Relaxed structures: PtSn2

In PtSn2, one Pt atom in 8 was replaced by V, Cr or Ta. All runs used one cell of 24 atoms, in which the atoms and the lattice relaxed.

V substituting for Pt in PtSn2 (Fm-3m), 1 in 8, spin-polarized, relaxed in r2SCAN (our DFT code):
{"group": "Fm-3m", "cell": {"a": 12.954}, "sites": [["Pt", "4b", 0, 0, 0.5], ["Pt", "24d", 0, 0.25, 0.25], ["Sn", "32f", 0.1241, 0.1241, 0.1241], ["Sn", "32f", 0.1257, 0.1257, 0.3743], ["V", "4a", 0, 0, 0]]}

V substituting for Pt in PtSn2 (Fm-3m), 1 in 8, spin-polarized, relaxed in PBEsol (VASP):
{"group": "Fm-3m", "cell": {"a": 12.888}, "sites": [["Pt", "4b", 0, 0, 0.5], ["Pt", "24d", 0, 0.25, 0.25], ["Sn", "32f", 0.1238, 0.1238, 0.1238], ["Sn", "32f", 0.1257, 0.1257, 0.3743], ["V", "4a", 0, 0, 0]]}

V substituting for Pt in PtSn2 (Fm-3m), 1 in 8, spin-polarized, relaxed in LDA (our DFT code):
{"group": "Fm-3m", "cell": {"a": 12.782}, "sites": [["Pt", "4b", 0, 0, 0.5], ["Pt", "24d", 0, 0.25, 0.25], ["Sn", "32f", 0.1232, 0.1232, 0.1232], ["Sn", "32f", 0.1257, 0.1257, 0.3743], ["V", "4a", 0, 0, 0]]}

V substituting for Pt in PtSn2 (Fm-3m), 1 in 8, spin-polarized, relaxed in HSE06 (our DFT code):
{"group": "Fm-3m", "cell": {"a": 12.93}, "sites": [["Pt", "4b", 0, 0, 0.5], ["Pt", "24d", 0, 0.25, 0.25], ["Sn", "32f", 0.1245, 0.1245, 0.1245], ["Sn", "32f", 0.1257, 0.1257, 0.3743], ["V", "4a", 0, 0, 0]]}

V substituting for Pt in PtSn2 (Fm-3m), 1 in 8, spin-polarized, relaxed in HISS (our DFT code):
{"group": "Fm-3m", "cell": {"a": 12.873}, "sites": [["Pt", "4b", 0, 0, 0.5], ["Pt", "24d", 0, 0.25, 0.25], ["Sn", "32f", 0.1248, 0.1248, 0.1248], ["Sn", "32f", 0.1257, 0.1257, 0.3743], ["V", "4a", 0, 0, 0]]}

Cr substituting for Pt in PtSn2 (Fm-3m), 1 in 8, spin-polarized, relaxed in r2SCAN (our DFT code):
{"group": "Fm-3m", "cell": {"a": 12.954}, "sites": [["Cr", "4a", 0, 0, 0], ["Pt", "4b", 0, 0, 0.5], ["Pt", "24d", 0, 0.25, 0.25], ["Sn", "32f", 0.1244, 0.1244, 0.1244], ["Sn", "32f", 0.1255, 0.1255, 0.3745]]}

Cr substituting for Pt in PtSn2 (Fm-3m), 1 in 8, spin-polarized, relaxed in PBEsol (VASP):
{"group": "Fm-3m", "cell": {"a": 12.875}, "sites": [["Cr", "4a", 0, 0, 0], ["Pt", "4b", 0, 0, 0.5], ["Pt", "24d", 0, 0.25, 0.25], ["Sn", "32f", 0.1234, 0.1234, 0.1234], ["Sn", "32f", 0.1256, 0.1256, 0.3744]]}

Cr substituting for Pt in PtSn2 (Fm-3m), 1 in 8, spin-polarized, relaxed in LDA (our DFT code):
{"group": "Fm-3m", "cell": {"a": 12.766}, "sites": [["Cr", "4a", 0, 0, 0], ["Pt", "4b", 0, 0, 0.5], ["Pt", "24d", 0, 0.25, 0.25], ["Sn", "32f", 0.1228, 0.1228, 0.1228], ["Sn", "32f", 0.1258, 0.1258, 0.3742]]}

Cr substituting for Pt in PtSn2 (Fm-3m), 1 in 8, spin-polarized, relaxed in HSE06 (our DFT code):
{"group": "Fm-3m", "cell": {"a": 12.948}, "sites": [["Cr", "4a", 0, 0, 0], ["Pt", "4b", 0, 0, 0.5], ["Pt", "24d", 0, 0.25, 0.25], ["Sn", "32f", 0.1251, 0.1251, 0.1251], ["Sn", "32f", 0.1253, 0.1253, 0.3747]]}

Cr substituting for Pt in PtSn2 (Fm-3m), 1 in 8, spin-polarized, relaxed in HISS (our DFT code):
{"group": "Fm-3m", "cell": {"a": 12.898}, "sites": [["Cr", "4a", 0, 0, 0], ["Pt", "4b", 0, 0, 0.5], ["Pt", "24d", 0, 0.25, 0.25], ["Sn", "32f", 0.1252, 0.1252, 0.3748], ["Sn", "32f", 0.1255, 0.1255, 0.1255]]}

Ta substituting for Pt in PtSn2 (Fm-3m), 1 in 8, relaxed in r2SCAN (our DFT code):
{"group": "Fm-3m", "cell": {"a": 13.001}, "sites": [["Pt", "4b", 0, 0, 0.5], ["Pt", "24d", 0, 0.25, 0.25], ["Sn", "32f", 0.1253, 0.1253, 0.3747], ["Sn", "32f", 0.126, 0.126, 0.126], ["Ta", "4a", 0, 0, 0]]}

Ta substituting for Pt in PtSn2 (Fm-3m), 1 in 8, relaxed in PBEsol (VASP):
{"group": "Fm-3m", "cell": {"a": 12.946}, "sites": [["Pt", "4b", 0, 0, 0.5], ["Pt", "24d", 0, 0.25, 0.25], ["Sn", "32f", 0.1253, 0.1253, 0.3747], ["Sn", "32f", 0.1259, 0.1259, 0.1259], ["Ta", "4a", 0, 0, 0]]}

Ta substituting for Pt in PtSn2 (Fm-3m), 1 in 8, relaxed in LDA (our DFT code):
{"group": "Fm-3m", "cell": {"a": 12.846}, "sites": [["Pt", "4b", 0, 0, 0.5], ["Pt", "24d", 0, 0.25, 0.25], ["Sn", "32f", 0.1253, 0.1253, 0.3747], ["Sn", "32f", 0.1259, 0.1259, 0.1259], ["Ta", "4a", 0, 0, 0]]}

Ta substituting for Pt in PtSn2 (Fm-3m), 1 in 8, relaxed in HSE06 (our DFT code):
{"group": "Fm-3m", "cell": {"a": 12.968}, "sites": [["Pt", "4b", 0, 0, 0.5], ["Pt", "24d", 0, 0.25, 0.25], ["Sn", "32f", 0.1253, 0.1253, 0.3747], ["Sn", "32f", 0.126, 0.126, 0.126], ["Ta", "4a", 0, 0, 0]]}

Ta substituting for Pt in PtSn2 (Fm-3m), 1 in 8, relaxed in HISS (our DFT code):
{"group": "Fm-3m", "cell": {"a": 12.904}, "sites": [["Pt", "4b", 0, 0, 0.5], ["Pt", "24d", 0, 0.25, 0.25], ["Sn", "32f", 0.1252, 0.1252, 0.3748], ["Sn", "32f", 0.1262, 0.1262, 0.1262], ["Ta", "4a", 0, 0, 0]]}
